Relaxed structures: In4N3Sb

In In4N3Sb, every In atom was replaced by Al or Ga. Each began in the structure of In4N3Sb, and the atoms and the lattice relaxed within its symmetry.

In4N3Sb (Pm), relaxed in GAM (VASP):
{"group": "Pm", "cell": {"a": 6.374, "b": 3.755, "c": 6.993, "beta": 90.86}, "sites": [["In", "1a", 0.4794, 0, 0.3299], ["In", "1a", 0.9667, 0, 0.6099], ["In", "1b", 0.5792, 0.5, 0.827], ["In", "1b", 0.9625, 0.5, 0.2147], ["N", "1a", 0.1118, 0, 0.333], ["N", "1a", 0.6262, 0, 0.6448], ["N", "1b", 0.6129, 0.5, 0.1838], ["Sb", "1b", 0.1413, 0.5, 0.8569]]}

In4N3Sb (Pm), relaxed in HSE06 (our DFT code):
{"group": "Pm", "cell": {"a": 6.22, "b": 3.667, "c": 6.751, "beta": 91.24}, "sites": [["In", "1a", 0.4777, 0, 0.3306], ["In", "1a", 0.9644, 0, 0.6091], ["In", "1b", 0.5817, 0.5, 0.8321], ["In", "1b", 0.9628, 0.5, 0.215], ["N", "1a", 0.1148, 0, 0.3307], ["N", "1a", 0.6231, 0, 0.6455], ["N", "1b", 0.6126, 0.5, 0.1816], ["Sb", "1b", 0.1429, 0.5, 0.8553]]}

In4N3Sb (Pm), relaxed in LDA (CP2K):
{"group": "Pm", "cell": {"a": 6.21, "b": 3.618, "c": 6.71, "beta": 91.33}, "sites": [["In", "1a", 0.477, 0, 0.3314], ["In", "1a", 0.9629, 0, 0.607], ["In", "1b", 0.583, 0.5, 0.8351], ["In", "1b", 0.961, 0.5, 0.214], ["N", "1a", 0.1168, 0, 0.3291], ["N", "1a", 0.6224, 0, 0.646], ["N", "1b", 0.6115, 0.5, 0.1811], ["Sb", "1b", 0.1454, 0.5, 0.8563]]}

Al4N3Sb (Pm), relaxed in r2SCAN (our DFT code):
{"group": "Pm", "cell": {"a": 5.09, "b": 3.216, "c": 7.407, "beta": 91.25}, "sites": [["Al", "1a", 0.4952, 0, 0.3442], ["Al", "1a", 0.9832, 0, 0.5857], ["Al", "1b", 0.5752, 0.5, 0.727], ["Al", "1b", 0.9715, 0.5, 0.2492], ["N", "1a", 0.1171, 0, 0.3525], ["N", "1a", 0.6146, 0, 0.5985], ["N", "1b", 0.6193, 0.5, 0.2612], ["Sb", "1b", 0.1038, 0.5, 0.8816]]}

Al4N3Sb (Pm), relaxed in PBEsol (our DFT code):
{"group": "Pm", "cell": {"a": 5.07, "b": 3.218, "c": 7.4, "beta": 91.99}, "sites": [["Al", "1a", 0.4937, 0, 0.3433], ["Al", "1a", 0.9872, 0, 0.5865], ["Al", "1b", 0.5765, 0.5, 0.7277], ["Al", "1b", 0.9694, 0.5, 0.249], ["N", "1a", 0.1154, 0, 0.3518], ["N", "1a", 0.6144, 0, 0.5985], ["N", "1b", 0.6147, 0.5, 0.258], ["Sb", "1b", 0.1087, 0.5, 0.8852]]}

Al4N3Sb (Pm), relaxed in GAM (VASP) (doubtful: it relaxed to a cell whose proportions differ from the given one's by over 8%):
{"group": "Pm", "cell": {"a": 4.97, "b": 3.228, "c": 7.826, "beta": 91.39}, "sites": [["Al", "1a", 0.0023, 0, 0.5882], ["Al", "1a", 0.499, 0, 0.3462], ["Al", "1b", 0.5625, 0.5, 0.7026], ["Al", "1b", 0.9733, 0.5, 0.2689], ["N", "1a", 0.1178, 0, 0.3569], ["N", "1a", 0.613, 0, 0.5879], ["N", "1b", 0.6151, 0.5, 0.2649], ["Sb", "1b", 0.0969, 0.5, 0.8845]]}

Al4N3Sb (Pm), relaxed in HSE06 (our DFT code):
{"group": "Pm", "cell": {"a": 5.053, "b": 3.18, "c": 7.568, "beta": 90.79}, "sites": [["Al", "1a", 0.4991, 0, 0.3468], ["Al", "1a", 0.984, 0, 0.5806], ["Al", "1b", 0.5688, 0.5, 0.7255], ["Al", "1b", 0.9771, 0.5, 0.2502], ["N", "1a", 0.1204, 0, 0.3529], ["N", "1a", 0.6127, 0, 0.5968], ["N", "1b", 0.6238, 0.5, 0.2633], ["Sb", "1b", 0.0942, 0.5, 0.884]]}

Al4N3Sb (Pm), relaxed in LDA (CP2K):
{"group": "Pm", "cell": {"a": 5.043, "b": 3.188, "c": 7.284, "beta": 91.98}, "sites": [["Al", "1a", 0.4928, 0, 0.3428], ["Al", "1a", 0.9851, 0, 0.5866], ["Al", "1b", 0.5788, 0.5, 0.7305], ["Al", "1b", 0.9679, 0.5, 0.248], ["N", "1a", 0.1151, 0, 0.3511], ["N", "1a", 0.615, 0, 0.5995], ["N", "1b", 0.6147, 0.5, 0.2574], ["Sb", "1b", 0.1105, 0.5, 0.884]]}

Ga4N3Sb (Pm), relaxed in r2SCAN (our DFT code):
{"group": "Pm", "cell": {"a": 5.267, "b": 3.267, "c": 7.428, "beta": 91.3}, "sites": [["Ga", "1a", 0.4933, 0, 0.3414], ["Ga", "1a", 0.9864, 0, 0.5913], ["Ga", "1b", 0.5731, 0.5, 0.7421], ["Ga", "1b", 0.9663, 0.5, 0.2444], ["N", "1a", 0.1186, 0, 0.351], ["N", "1a", 0.6194, 0, 0.6006], ["N", "1b", 0.6155, 0.5, 0.249], ["Sb", "1b", 0.1073, 0.5, 0.8802]]}

Ga4N3Sb (Pm), relaxed in PBEsol (our DFT code):
{"group": "Pm", "cell": {"a": 5.255, "b": 3.257, "c": 7.38, "beta": 92.24}, "sites": [["Ga", "1a", 0.4894, 0, 0.3398], ["Ga", "1a", 0.9903, 0, 0.5933], ["Ga", "1b", 0.5787, 0.5, 0.744], ["Ga", "1b", 0.9603, 0.5, 0.2436], ["N", "1a", 0.1153, 0, 0.3502], ["N", "1a", 0.6204, 0, 0.6005], ["N", "1b", 0.6081, 0.5, 0.2436], ["Sb", "1b", 0.1176, 0.5, 0.885]]}

Ga4N3Sb (Pm), relaxed in GAM (VASP):
{"group": "Pm", "cell": {"a": 5.396, "b": 3.33, "c": 7.788, "beta": 90.13}, "sites": [["Ga", "1a", 0.4956, 0, 0.343], ["Ga", "1a", 0.9808, 0, 0.5913], ["Ga", "1b", 0.5711, 0.5, 0.7344], ["Ga", "1b", 0.9702, 0.5, 0.2518], ["N", "1a", 0.1216, 0, 0.3534], ["N", "1a", 0.6172, 0, 0.5966], ["N", "1b", 0.6234, 0.5, 0.2564], ["Sb", "1b", 0.1001, 0.5, 0.8732]]}

Ga4N3Sb (Pm), relaxed in HSE06 (our DFT code):
{"group": "Pm", "cell": {"a": 5.248, "b": 3.234, "c": 7.609, "beta": 90.62}, "sites": [["Ga", "1a", 0.4975, 0, 0.3441], ["Ga", "1a", 0.9847, 0, 0.5858], ["Ga", "1b", 0.5681, 0.5, 0.7402], ["Ga", "1b", 0.9721, 0.5, 0.2457], ["N", "1a", 0.122, 0, 0.3519], ["N", "1a", 0.6176, 0, 0.599], ["N", "1b", 0.6212, 0.5, 0.252], ["Sb", "1b", 0.0969, 0.5, 0.8813]]}

Ga4N3Sb (Pm), relaxed in LDA (CP2K):
{"group": "Pm", "cell": {"a": 5.246, "b": 3.243, "c": 7.276, "beta": 92.43}, "sites": [["Ga", "1a", 0.4876, 0, 0.3391], ["Ga", "1a", 0.9896, 0, 0.5944], ["Ga", "1b", 0.5802, 0.5, 0.7474], ["Ga", "1b", 0.9589, 0.5, 0.2412], ["N", "1a", 0.1141, 0, 0.3493], ["N", "1a", 0.6212, 0, 0.6019], ["N", "1b", 0.6072, 0.5, 0.2424], ["Sb", "1b", 0.1211, 0.5, 0.8844]]}
